Relaxed structures: HfPtSi

In HfPtSi, one Si atom in 8 was replaced by Ga, Ge or As. All runs used one cell of 24 atoms, in which the atoms and the lattice relaxed.

HfPtSi (Pnma), relaxed in TM (VASP):
{"group": "Pnma", "cell": {"a": 6.52, "b": 3.859, "c": 7.509}, "sites": [["Hf", "4c", 0.0261, 0.25, 0.1768], ["Pt", "4c", 0.1446, 0.25, 0.5643], ["Si", "4c", 0.2391, 0.75, 0.3764]]}

Ga substituting for Si in HfPtSi (Pnma), 1 in 8, relaxed in r2SCAN (our DFT code):
24
Lattice="-6.5727 3.8956 -0.0085 6.5727 3.8956 0.0085 -0.0098 -3.8956 -7.5498" pbc="T T T"
Pt -2.371 0.974 -7.119
Pt 4.234 0.974 -7.046
Si -4.853 0.974 -6.643
Si 1.703 0.974 -6.621
Hf -0.166 -0.98 -6.212
Hf -0.166 2.928 -6.212
Hf -3.463 2.932 -5.131
Hf 3.109 2.912 -5.123
Ga -1.576 0.974 -4.708
Si 5.014 0.974 -4.688
Pt 1.009 0.974 -4.253
Pt 0.977 4.87 -4.281
Pt -0.967 -1.011 -3.249
Pt -0.967 2.959 -3.249
Si -5.025 2.917 -2.862
Si 1.547 2.926 -2.853
Hf -3.128 0.974 -2.422
Hf 3.45 0.974 -2.429
Hf 0.158 0.974 -1.337
Hf 0.163 4.87 -1.325
Si -1.718 2.92 -0.914
Si 4.854 2.924 -0.905
Pt -4.254 2.914 -0.513
Pt 2.319 2.93 -0.504

Ga substituting for Si in HfPtSi (Pnma), 1 in 8, relaxed in PBEsol (our DFT code):
24
Lattice="-6.5354 3.8752 -0.0082 6.5354 3.8752 0.0082 -0.0095 -3.8752 -7.525" pbc="T T T"
Pt -2.352 0.969 -7.105
Pt 4.212 0.969 -7.035
Si -4.824 0.969 -6.613
Si 1.694 0.969 -6.592
Hf -0.172 -0.974 -6.191
Hf -0.172 2.912 -6.191
Hf -3.447 2.918 -5.109
Hf 3.089 2.895 -5.101
Ga -1.575 0.969 -4.698
Si 4.983 0.969 -4.679
Pt 0.968 4.844 -4.258
Pt 0.995 0.969 -4.23
Pt -0.955 -1.004 -3.248
Pt -0.955 2.942 -3.248
Si -4.992 2.902 -2.847
Si 1.544 2.911 -2.839
Hf -3.106 0.969 -2.419
Hf 3.434 0.969 -2.425
Hf 0.165 0.969 -1.333
Hf 0.168 4.844 -1.323
Si -1.711 2.904 -0.919
Si 4.825 2.909 -0.911
Pt -4.233 2.898 -0.498
Pt 2.303 2.915 -0.49

Ga substituting for Si in HfPtSi (Pnma), 1 in 8, relaxed in r2SCAN+SOC (our DFT code):
24
Lattice="-6.5674 3.8917 -0.0075 6.5674 3.8917 0.0075 -0.0088 -3.8917 -7.5373" pbc="T T T"
Pt -2.366 0.973 -7.11
Pt 4.233 0.973 -7.037
Si -4.846 0.973 -6.629
Si 1.704 0.973 -6.609
Hf -0.165 -0.979 -6.202
Hf -0.165 2.925 -6.202
Hf -3.46 2.929 -5.119
Hf 3.108 2.908 -5.112
Ga -1.576 0.973 -4.7
Si 5.009 0.973 -4.682
Pt 0.972 4.865 -4.273
Pt 1.005 0.973 -4.245
Pt -0.962 -1.01 -3.245
Pt -0.962 2.955 -3.245
Si -5.019 2.914 -2.856
Si 1.548 2.924 -2.849
Hf -3.126 0.973 -2.42
Hf 3.448 0.973 -2.428
Hf 0.159 0.973 -1.335
Hf 0.163 4.865 -1.322
Si -1.719 2.917 -0.913
Si 4.848 2.921 -0.906
Pt -4.252 2.911 -0.509
Pt 2.315 2.927 -0.502

Ga substituting for Si in HfPtSi (Pnma), 1 in 8, relaxed in HSE06 (our DFT code):
24
Lattice="-6.5829 3.889 -0.0084 6.5829 3.889 0.0084 -0.0097 -3.889 -7.5451" pbc="T T T"
Pt -2.37 0.972 -7.123
Pt 4.243 0.972 -7.049
Si -4.855 0.972 -6.637
Si 1.711 0.972 -6.614
Hf -0.166 -0.979 -6.209
Hf -0.166 2.924 -6.209
Hf -3.471 2.926 -5.122
Hf 3.111 2.908 -5.114
Ga -1.59 0.972 -4.701
Si 5.011 0.972 -4.683
Pt 0.957 4.861 -4.278
Pt 0.99 0.972 -4.247
Pt -0.946 -1.011 -3.253
Pt -0.946 2.956 -3.253
Si -5.022 2.912 -2.86
Si 1.561 2.921 -2.852
Hf -3.136 0.972 -2.422
Hf 3.454 0.972 -2.43
Hf 0.159 0.972 -1.338
Hf 0.165 4.861 -1.326
Si -1.725 2.915 -0.919
Si 4.858 2.919 -0.911
Pt -4.263 2.909 -0.5
Pt 2.32 2.925 -0.492

Ge substituting for Si in HfPtSi (Pnma), 1 in 8, relaxed in r2SCAN (our DFT code):
24
Lattice="-6.5794 3.8917 -0.0108 6.5794 3.8917 0.0108 -0.0125 -3.8917 -7.5465" pbc="T T T"
Pt -2.376 0.973 -7.139
Pt 4.228 0.973 -7.05
Si -4.863 0.973 -6.628
Si 1.696 0.973 -6.615
Hf -0.173 -0.977 -6.209
Hf -0.173 2.923 -6.209
Hf -3.47 2.942 -5.125
Hf 3.109 2.895 -5.114
Ge -1.614 0.973 -4.723
Si 5.008 0.973 -4.692
Pt 0.96 4.865 -4.272
Pt 0.986 0.973 -4.245
Pt -0.945 -1.006 -3.238
Pt -0.945 2.952 -3.238
Si -5.009 2.913 -2.861
Si 1.57 2.925 -2.85
Hf -3.131 0.973 -2.433
Hf 3.45 0.973 -2.442
Hf 0.169 0.973 -1.323
Hf 0.167 4.865 -1.328
Si -1.72 2.91 -0.915
Si 4.86 2.927 -0.904
Pt -4.257 2.908 -0.509
Pt 2.323 2.929 -0.498

Ge substituting for Si in HfPtSi (Pnma), 1 in 8, relaxed in PBEsol (our DFT code):
24
Lattice="-6.5388 3.8741 -0.01 6.5388 3.8741 0.01 -0.0115 -3.8741 -7.5211" pbc="T T T"
Pt -2.359 0.969 -7.116
Pt 4.201 0.969 -7.034
Si -4.835 0.969 -6.601
Si 1.686 0.969 -6.588
Hf -0.176 -0.972 -6.188
Hf -0.176 2.909 -6.188
Hf -3.452 2.927 -5.107
Hf 3.087 2.884 -5.097
Ge -1.604 0.969 -4.71
Si 4.976 0.969 -4.681
Pt 0.975 0.969 -4.224
Pt 0.953 4.843 -4.249
Pt -0.937 -1 -3.238
Pt -0.937 2.937 -3.238
Si -4.976 2.9 -2.845
Si 1.563 2.911 -2.835
Hf -3.106 0.969 -2.424
Hf 3.434 0.969 -2.434
Hf 0.172 0.969 -1.32
Hf 0.169 4.843 -1.324
Si -1.708 2.897 -0.918
Si 4.831 2.914 -0.908
Pt -4.229 2.896 -0.498
Pt 2.31 2.915 -0.488

Ge substituting for Si in HfPtSi (Pnma), 1 in 8, relaxed in r2SCAN+SOC (our DFT code):
24
Lattice="-6.5689 3.8905 -0.0109 6.5689 3.8905 0.0109 -0.0126 -3.8905 -7.5355" pbc="T T T"
Pt -2.373 0.973 -7.128
Pt 4.222 0.973 -7.04
Si -4.857 0.973 -6.619
Si 1.692 0.973 -6.606
Hf -0.173 -0.977 -6.201
Hf -0.173 2.922 -6.201
Hf -3.465 2.942 -5.117
Hf 3.104 2.894 -5.106
Ge -1.612 0.973 -4.716
Si 5.001 0.973 -4.685
Pt 0.96 4.863 -4.265
Pt 0.985 0.973 -4.24
Pt -0.945 -1.006 -3.234
Pt -0.945 2.951 -3.234
Si -5.002 2.912 -2.856
Si 1.567 2.924 -2.845
Hf -3.126 0.973 -2.429
Hf 3.445 0.973 -2.439
Hf 0.17 0.973 -1.321
Hf 0.167 4.863 -1.326
Si -1.716 2.91 -0.914
Si 4.853 2.926 -0.903
Pt -4.25 2.907 -0.507
Pt 2.319 2.928 -0.496

Ge substituting for Si in HfPtSi (Pnma), 1 in 8, relaxed in HSE06 (our DFT code):
24
Lattice="-6.581 3.8974 -0.0093 6.581 3.8974 0.0093 -0.0108 -3.8974 -7.5291" pbc="T T T"
Pt -2.381 0.974 -7.119
Pt 4.226 0.974 -7.039
Si -4.872 0.974 -6.614
Si 1.69 0.974 -6.602
Hf -0.171 -0.979 -6.189
Hf -0.171 2.928 -6.189
Hf -3.471 2.945 -5.118
Hf 3.11 2.901 -5.109
Ge -1.618 0.974 -4.709
Si 5.001 0.974 -4.68
Pt 0.956 4.872 -4.256
Pt 0.98 0.974 -4.233
Pt -0.939 -1.007 -3.243
Pt -0.939 2.955 -3.243
Si -5.002 2.918 -2.852
Si 1.579 2.928 -2.842
Hf -3.131 0.974 -2.417
Hf 3.452 0.974 -2.427
Hf 0.167 0.974 -1.331
Hf 0.164 4.872 -1.334
Si -1.711 2.916 -0.914
Si 4.87 2.93 -0.905
Pt -4.251 2.913 -0.498
Pt 2.33 2.933 -0.488

Ge substituting for Si in HfPtSi (Pnma), 1 in 8, relaxed in r2SCANh+SOC (our DFT code):
24
Lattice="-6.564 3.8879 -0.01 6.564 3.8879 0.01 -0.0116 -3.8879 -7.5115" pbc="T T T"
Pt -2.374 0.972 -7.102
Pt 4.216 0.972 -7.019
Si -4.856 0.972 -6.599
Si 1.69 0.972 -6.588
Hf -0.171 -0.976 -6.177
Hf -0.171 2.92 -6.177
Hf -3.461 2.939 -5.104
Hf 3.103 2.892 -5.094
Ge -1.613 0.972 -4.698
Si 4.994 0.972 -4.668
Pt 0.98 0.972 -4.226
Pt 0.955 4.86 -4.249
Pt -0.938 -1.004 -3.23
Pt -0.938 2.948 -3.23
Si -4.994 2.911 -2.846
Si 1.57 2.921 -2.836
Hf -3.124 0.972 -2.415
Hf 3.442 0.972 -2.425
Hf 0.166 0.972 -1.323
Hf 0.163 4.86 -1.327
Si -1.711 2.909 -0.911
Si 4.853 2.923 -0.901
Pt -4.242 2.906 -0.501
Pt 2.322 2.926 -0.491

As substituting for Si in HfPtSi (Pnma), 1 in 8, relaxed in r2SCAN (our DFT code):
24
Lattice="-6.576 3.9006 -0.0246 6.576 3.9006 0.0246 -0.0285 -3.9006 -7.5484" pbc="T T T"
Pt -2.426 0.975 -7.196
Pt 4.2 0.975 -7.044
Si -4.896 0.975 -6.644
Si 1.678 0.975 -6.607
Hf -0.198 -0.95 -6.2
Hf -0.198 2.9 -6.2
Hf 3.087 2.898 -5.124
Hf -3.489 2.953 -5.149
As -1.63 0.975 -4.761
Si 4.997 0.975 -4.691
Pt 0.958 4.876 -4.276
Pt 1.037 0.975 -4.208
Pt -0.945 -1.032 -3.22
Pt -0.945 2.982 -3.22
Si -4.997 2.905 -2.869
Si 1.579 2.946 -2.845
Hf -3.11 0.975 -2.437
Hf 3.447 0.975 -2.435
Hf 0.171 0.975 -1.314
Hf 0.162 4.876 -1.327
Si -1.716 2.907 -0.907
Si 4.86 2.944 -0.883
Pt -4.273 2.904 -0.524
Pt 2.303 2.947 -0.499

As substituting for Si in HfPtSi (Pnma), 1 in 8, relaxed in PBEsol (our DFT code):
24
Lattice="-6.5314 3.8831 -0.0241 6.5314 3.8831 0.0241 -0.0279 -3.8831 -7.5216" pbc="T T T"
Pt -2.406 0.971 -7.166
Pt 4.174 0.971 -7.025
Si -4.867 0.971 -6.617
Si 1.667 0.971 -6.579
Hf -0.203 -0.945 -6.178
Hf -0.203 2.886 -6.178
Hf -3.466 2.935 -5.128
Hf 3.066 2.89 -5.104
As -1.616 0.971 -4.743
Si 4.96 0.971 -4.678
Pt 0.949 4.854 -4.253
Pt 1.015 0.971 -4.19
Pt -0.936 -1.021 -3.224
Pt -0.936 2.962 -3.224
Si -4.961 2.894 -2.853
Si 1.57 2.931 -2.829
Hf -3.084 0.971 -2.431
Hf 3.427 0.971 -2.425
Hf 0.173 0.971 -1.314
Hf 0.165 4.854 -1.323
Si -1.704 2.895 -0.912
Si 4.828 2.93 -0.888
Pt -4.239 2.893 -0.511
Pt 2.292 2.932 -0.487

As substituting for Si in HfPtSi (Pnma), 1 in 8, relaxed in r2SCAN+SOC (our DFT code):
24
Lattice="-6.5678 3.898 -0.0235 6.5678 3.898 0.0235 -0.0273 -3.898 -7.5377" pbc="T T T"
Pt -2.423 0.975 -7.186
Pt 4.199 0.975 -7.035
Si -4.888 0.975 -6.633
Si 1.678 0.975 -6.6
Hf -0.195 -0.95 -6.191
Hf -0.195 2.899 -6.191
Hf 3.086 2.896 -5.116
Hf -3.482 2.951 -5.139
As -1.628 0.975 -4.754
Si 4.993 0.975 -4.684
Pt 0.958 4.873 -4.269
Pt 1.036 0.975 -4.206
Pt -0.945 -1.029 -3.214
Pt -0.945 2.978 -3.214
Si -4.993 2.904 -2.864
Si 1.575 2.943 -2.841
Hf -3.108 0.975 -2.435
Hf 3.442 0.975 -2.434
Hf 0.171 0.975 -1.313
Hf 0.162 4.873 -1.323
Si -1.714 2.905 -0.905
Si 4.853 2.942 -0.882
Pt -4.266 2.903 -0.522
Pt 2.302 2.944 -0.498

As substituting for Si in HfPtSi (Pnma), 1 in 8, relaxed in TM (VASP):
24
Lattice="-6.5211 3.8749 -0.0219 6.5211 3.8749 0.0219 -0.0253 -3.8749 -7.5266" pbc="T T T"
Pt -2.394 0.969 -7.16
Pt 4.168 0.969 -7.033
Si -4.856 0.969 -6.614
Si 1.663 0.969 -6.582
Hf -0.202 -0.95 -6.185
Hf -0.202 2.887 -6.185
Hf -3.463 2.931 -5.128
Hf 3.058 2.881 -5.106
As -1.616 0.969 -4.745
Si 4.951 0.969 -4.685
Pt 0.946 4.844 -4.252
Pt 0.998 0.969 -4.197
Pt -0.93 -1.014 -3.234
Pt -0.93 2.952 -3.234
Si -4.95 2.89 -2.848
Si 1.571 2.922 -2.826
Hf -3.078 0.969 -2.43
Hf 3.425 0.969 -2.425
Hf 0.177 0.969 -1.316
Hf 0.17 4.844 -1.328
Si -1.699 2.89 -0.92
Si 4.823 2.922 -0.898
Pt -4.226 2.889 -0.505
Pt 2.296 2.924 -0.483

As substituting for Si in HfPtSi (Pnma), 1 in 8, relaxed in HSE06 (our DFT code):
24
Lattice="-6.5792 3.8967 -0.02 6.5792 3.8967 0.02 -0.0233 -3.8967 -7.5403" pbc="T T T"
Pt -2.412 0.974 -7.179
Pt 4.205 0.974 -7.039
Si -4.893 0.974 -6.629
Si 1.676 0.974 -6.603
Hf -0.193 -0.956 -6.2
Hf -0.193 2.904 -6.2
Hf 3.091 2.893 -5.114
Hf -3.488 2.952 -5.134
As -1.634 0.974 -4.754
Si 4.999 0.974 -4.687
Pt 0.959 4.871 -4.268
Pt 1.017 0.974 -4.209
Pt -0.941 -1.024 -3.228
Pt -0.941 2.973 -3.228
Si -4.995 2.906 -2.859
Si 1.585 2.939 -2.839
Hf -3.12 0.974 -2.434
Hf 3.447 0.974 -2.433
Hf 0.179 0.974 -1.315
Hf 0.168 4.871 -1.333
Si -1.712 2.903 -0.913
Si 4.867 2.942 -0.893
Pt -4.265 2.902 -0.507
Pt 2.315 2.943 -0.487
